Relaxed structures: LaGa4Al

Films of LaGa4Al with (110) faces were cut to different thicknesses. Each has the bulk's composition, and bare surfaces. Indices refer to the conventional cell of the ordered crystal (Cmcm). The in-plane lattice was held at the bulk's, and all atoms relaxed.

LaGa4Al (Cmcm), relaxed in PBEsol:
{"group": "Cmcm", "cell": {"a": 4.457, "b": 16.403, "c": 6.476}, "sites": [["Al", "4c", 0, 0.2756, 0.25], ["Ga", "4a", 0, 0, 0], ["Ga", "4c", 0, 0.4326, 0.25], ["Ga", "8f", 0, 0.1715, 0.5551], ["La", "4c", 0, 0.3852, 0.75]]}

The (110) surface of LaGa4Al (Cmcm), 4.3 Å film, relaxed in r2SCAN:
12
Lattice="6.5245 0 0 0 8.5636 0 0 0 16.721" pbc="T T F"
La 4.893 1.286 6.934
Ga 1.631 0.331 7.036
Al 1.631 2.923 6.997
Ga 3.671 4.351 7.449
Ga 6.116 4.351 7.449
Ga 0 7.386 8.361
Ga 3.262 7.386 8.361
Ga 0.408 1.858 9.272
Ga 2.854 1.858 9.272
Al 4.893 3.286 9.724
Ga 4.893 5.878 9.685
La 1.631 4.922 9.787

The (110) surface of LaGa4Al (Cmcm), 4.3 Å film, relaxed in PBEsol:
12
Lattice="6.4763 0 0 0 8.499 0 0 0 16.721" pbc="T T F"
La 4.857 1.301 6.948
Ga 1.619 0.315 6.977
Al 1.619 2.895 6.999
Ga 3.633 4.37 7.463
Ga 6.082 4.37 7.463
Ga 0 7.33 8.361
Ga 3.238 7.33 8.361
Ga 0.395 1.792 9.258
Ga 2.844 1.792 9.258
Al 4.857 3.267 9.722
Ga 4.857 5.847 9.744
La 1.619 4.861 9.773

The (110) surface of LaGa4Al (Cmcm), 8.6 Å film, relaxed in r2SCAN:
24
Lattice="6.5245 0 0 0 8.5636 0 0 0 21.022" pbc="T T F"
La 4.893 1.609 6.935
Ga 1.631 0.336 7.019
Al 1.631 3.001 7.033
Ga 3.602 4.686 7.339
Ga 6.185 4.686 7.339
Ga 3.519 7.242 8.008
Ga 6.268 7.242 8.008
Ga 0.343 1.966 9.226
Ga 2.919 1.966 9.226
Al 4.893 3.695 9.522
Ga 1.631 8.045 9.746
La 1.631 5.02 10.105
La 4.893 0.011 10.917
Ga 4.893 5.55 11.276
Al 1.631 1.337 11.5
Ga 3.605 3.066 11.796
Ga 6.182 3.066 11.796
Ga 0.257 6.353 13.014
Ga 3.006 6.353 13.014
Ga 0.339 0.345 13.683
Ga 2.923 0.345 13.683
Al 4.893 2.03 13.989
Ga 4.893 4.695 14.003
La 1.631 3.422 14.087

The (110) surface of LaGa4Al (Cmcm), 8.6 Å film, relaxed in PBEsol:
24
Lattice="6.4763 0 0 0 8.499 0 0 0 21.022" pbc="T T F"
La 4.857 1.483 6.975
Al 1.619 2.858 6.983
Ga 1.619 0.21 7.107
Ga 3.57 4.558 7.38
Ga 6.144 4.558 7.38
Ga 3.503 7.115 8.193
Ga 6.211 7.115 8.193
Ga 0.347 1.812 9.205
Ga 2.891 1.812 9.205
Al 4.857 3.496 9.513
La 1.619 4.9 10.022
Ga 1.619 7.892 10.047
La 4.857 0.094 11
Ga 4.857 5.601 10.975
Al 1.619 1.498 11.509
Ga 3.585 3.181 11.817
Ga 6.129 3.181 11.817
Ga 0.265 6.378 12.829
Ga 2.973 6.378 12.829
Ga 0.332 0.436 13.642
Ga 2.906 0.436 13.642
Ga 4.857 4.784 13.915
Al 4.857 2.135 14.039
La 1.619 3.511 14.047

The (110) surface of LaGa4Al (Cmcm), 12.9 Å film, relaxed in r2SCAN:
36
Lattice="6.5245 0 0 0 8.5636 0 0 0 25.3229" pbc="T T F"
La 4.893 1.598 6.928
Al 1.631 3.021 6.949
Ga 1.631 0.35 7.072
Ga 3.614 4.683 7.362
Ga 6.173 4.683 7.362
Ga 3.534 7.273 8.095
Ga 6.253 7.273 8.095
Ga 0.376 1.947 9.17
Ga 2.887 1.947 9.17
Al 4.893 3.506 9.531
La 1.631 5.093 9.962
Ga 1.631 8.12 9.984
Ga 4.893 5.837 10.458
La 4.893 0.214 10.981
Al 1.631 1.708 11.499
Ga 3.602 3.5 11.9
Ga 6.185 3.5 11.9
Ga 0 6.209 12.661
Ga 3.262 6.209 12.661
Ga 0.34 0.354 13.423
Ga 2.922 0.354 13.423
Al 4.893 2.146 13.824
La 1.631 3.64 14.342
Ga 1.631 6.581 14.865
Ga 4.893 4.298 15.339
La 4.893 7.325 15.361
Al 1.631 0.348 15.791
Ga 3.638 1.907 16.153
Ga 6.149 1.907 16.153
Ga 0.271 5.144 17.228
Ga 2.991 5.144 17.228
Ga 0.352 7.735 17.961
Ga 2.91 7.735 17.961
Ga 4.893 3.504 18.251
Al 4.893 0.833 18.374
La 1.631 2.256 18.395

The (110) surface of LaGa4Al (Cmcm), 12.9 Å film, relaxed in PBEsol:
36
Lattice="6.4763 0 0 0 8.499 0 0 0 25.3229" pbc="T T F"
La 4.857 1.458 7.016
Al 1.619 2.858 7.007
Ga 1.619 0.21 7.156
Ga 3.583 4.541 7.456
Ga 6.131 4.541 7.456
Ga 3.495 7.155 8.228
Ga 6.22 7.155 8.228
Ga 0.366 1.748 9.219
Ga 2.872 1.748 9.219
Al 4.857 3.339 9.58
La 1.619 4.95 9.982
Ga 4.857 5.729 10.367
Ga 1.619 7.904 10.388
La 4.857 0.125 11.031
Al 1.619 1.774 11.54
Ga 3.581 3.499 11.933
Ga 6.134 3.499 11.933
Ga 0 6.162 12.661
Ga 3.238 6.162 12.661
Ga 0.343 0.326 13.39
Ga 2.895 0.326 13.39
Al 4.857 2.051 13.782
La 1.619 3.699 14.292
Ga 4.857 4.42 14.935
Ga 1.619 6.595 14.956
La 4.857 7.374 15.341
Al 1.619 0.486 15.743
Ga 3.604 2.077 16.104
Ga 6.11 2.077 16.104
Ga 0.257 5.169 17.095
Ga 2.981 5.169 17.095
Ga 0.345 7.783 17.867
Ga 2.893 7.783 17.867
Ga 4.857 3.615 18.167
Al 4.857 0.966 18.315
La 1.619 2.367 18.307
